Relaxed structures: W2Se3Te

In W2Se3Te, one Te atom in 4 was replaced by Cl, Sb or Bi. All runs used one cell of 24 atoms, in which the atoms and the lattice relaxed.

Cl substituting for Te in W2Se3Te (Pmm2), 1 in 4, relaxed in r2SCAN+rVV10:
24
Lattice="-3.3227 -0.0069 -5.7828 3.3227 -0.0069 -5.7828 0 -13.4287 -0.017" pbc="T T T"
W 0 -13.394 -9.773
Se 0 -5.083 -9.65
Se 0 -8.403 -9.637
Cl 0 -11.895 -7.754
W 0 -6.734 -7.721
Te 0 -1.832 -7.738
W -1.648 -13.391 -6.653
W 1.648 -13.391 -6.653
Se -1.655 -8.393 -6.749
Se 1.655 -8.393 -6.749
Se -1.664 -5.085 -6.749
Se 1.664 -5.085 -6.749
Se -1.654 -11.664 -4.822
Se 1.654 -11.664 -4.822
W -1.662 -6.738 -4.822
W 1.662 -6.738 -4.822
Se -1.674 -1.673 -4.818
Se 1.674 -1.673 -4.818
W 0 -13.39 -3.976
Se 0 -8.391 -3.862
Se 0 -5.078 -3.864
Te 0 -11.555 -1.958
W 0 -6.736 -1.936
Te 0 -1.789 -1.931

Cl substituting for Te in W2Se3Te (Pmm2), 1 in 4, relaxed in rVV10:
24
Lattice="-3.3745 -0.0045 -5.8725 3.3745 -0.0045 -5.8725 0 -13.4762 -0.0115" pbc="T T T"
W 0 -13.434 -9.917
Se 0 -8.458 -9.784
Se 0 -5.072 -9.797
Cl 0 -11.902 -7.871
Te 0 -1.861 -7.857
W 0 -6.756 -7.839
Se -1.68 -8.446 -6.851
Se 1.68 -8.446 -6.851
Se -1.69 -5.078 -6.849
Se 1.69 -5.078 -6.849
W -1.666 -13.434 -6.746
W 1.666 -13.434 -6.746
Se -1.681 -11.671 -4.89
Se 1.681 -11.671 -4.89
W -1.689 -6.762 -4.893
W 1.689 -6.762 -4.893
Se -1.702 -1.706 -4.893
Se 1.702 -1.706 -4.893
W 0 -13.434 -4.042
Se 0 -8.446 -3.92
Se 0 -5.07 -3.921
Te 0 -11.573 -1.981
W 0 -6.761 -1.964
Te 0 -1.814 -1.963

Sb substituting for Te in W2Se3Te (Pmm2), 1 in 4, relaxed in r2SCAN+rVV10:
24
Lattice="-3.3541 -0.0019 -5.7587 3.3541 -0.0019 -5.7587 0 -13.6651 -0.0054" pbc="T T T"
Se 0 -8.488 -9.615
Se 0 -5.176 -9.615
W 0 -0.023 -9.539
Sb 0 -11.689 -7.68
W 0 -6.834 -7.692
Te 0 -1.926 -7.669
Se -1.679 -8.48 -6.728
Se 1.679 -8.48 -6.728
Se -1.676 -5.183 -6.729
Se 1.676 -5.183 -6.729
W -1.674 -0.014 -6.746
W 1.674 -0.014 -6.746
Se -1.677 -12.042 -4.791
Se 1.677 -12.042 -4.791
W -1.678 -6.829 -4.806
W 1.678 -6.829 -4.806
Se -1.68 -1.642 -4.786
Se 1.68 -1.642 -4.786
Se 0 -8.485 -3.856
Se 0 -5.175 -3.857
W 0 -0.009 -3.8
Te 0 -11.764 -1.919
W 0 -6.828 -1.933
Te 0 -1.916 -1.915

Sb substituting for Te in W2Se3Te (Pmm2), 1 in 4, relaxed in rVV10:
24
Lattice="-3.4081 -0.0022 -5.8481 3.4081 -0.0022 -5.8481 0 -13.6991 -0.0062" pbc="T T T"
Se 0 -8.536 -9.76
Se 0 -5.161 -9.761
W 0 -0.024 -9.688
Sb 0 -11.683 -7.805
W 0 -6.85 -7.808
Te 0 -1.965 -7.791
W -1.699 -0.015 -6.859
W 1.699 -0.015 -6.859
Se -1.706 -8.528 -6.826
Se 1.706 -8.528 -6.826
Se -1.703 -5.17 -6.829
Se 1.703 -5.17 -6.829
Se -1.704 -12.049 -4.872
Se 1.704 -12.049 -4.872
W -1.705 -6.845 -4.874
W 1.705 -6.845 -4.874
Se -1.708 -1.674 -4.867
Se 1.708 -1.674 -4.867
Se 0 -8.533 -3.912
Se 0 -5.159 -3.913
W 0 -0.011 -3.864
Te 0 -11.764 -1.955
W 0 -6.844 -1.959
Te 0 -1.95 -1.948

Bi substituting for Te in W2Se3Te (Pmm2), 1 in 4, spin-polarized, relaxed in r2SCAN+rVV10:
24
Lattice="-3.3323 0.0027 -5.8124 3.3323 0.0027 -5.8124 0 -13.6809 0.0068" pbc="T T T"
Se 0 -8.469 -9.697
Se 0 -5.166 -9.692
W 0 -0.038 -9.706
Bi 0 -11.599 -7.76
W 0 -6.821 -7.756
Te 0 -1.92 -7.754
Se -1.67 -8.466 -6.78
Se 1.67 -8.466 -6.78
Se -1.666 -5.171 -6.78
Se 1.666 -5.171 -6.78
W -1.608 -0.044 -6.712
W 1.608 -0.044 -6.712
Se -1.666 -12.039 -4.822
Se 1.666 -12.039 -4.822
W -1.664 -6.819 -4.846
W 1.664 -6.819 -4.846
Se -1.671 -1.71 -4.832
Se 1.671 -1.71 -4.832
W 0 -0.031 -3.951
Se 0 -8.477 -3.88
Se 0 -5.165 -3.879
Te 0 -11.874 -1.935
W 0 -6.82 -1.946
Te 0 -1.862 -1.93

Bi substituting for Te in W2Se3Te (Pmm2), 1 in 4, spin-polarized, relaxed in rVV10:
24
Lattice="-3.3877 0.0025 -5.9028 3.3877 0.0025 -5.9028 0 -13.7142 0.0065" pbc="T T T"
W 0 -0.041 -9.858
Se 0 -8.515 -9.84
Se 0 -5.153 -9.834
Bi 0 -11.585 -7.888
W 0 -6.838 -7.867
Te 0 -1.966 -7.884
Se -1.698 -8.513 -6.874
Se 1.698 -8.513 -6.874
Se -1.694 -5.158 -6.875
Se 1.694 -5.158 -6.875
W -1.624 -0.044 -6.833
W 1.624 -0.044 -6.833
Se -1.695 -12.044 -4.906
Se 1.695 -12.044 -4.906
W -1.691 -6.836 -4.91
W 1.691 -6.836 -4.91
Se -1.7 -1.74 -4.92
Se 1.7 -1.74 -4.92
W 0 -0.029 -4.02
Se 0 -8.526 -3.931
Se 0 -5.151 -3.93
Te 0 -11.881 -1.974
W 0 -6.837 -1.967
Te 0 -1.888 -1.968
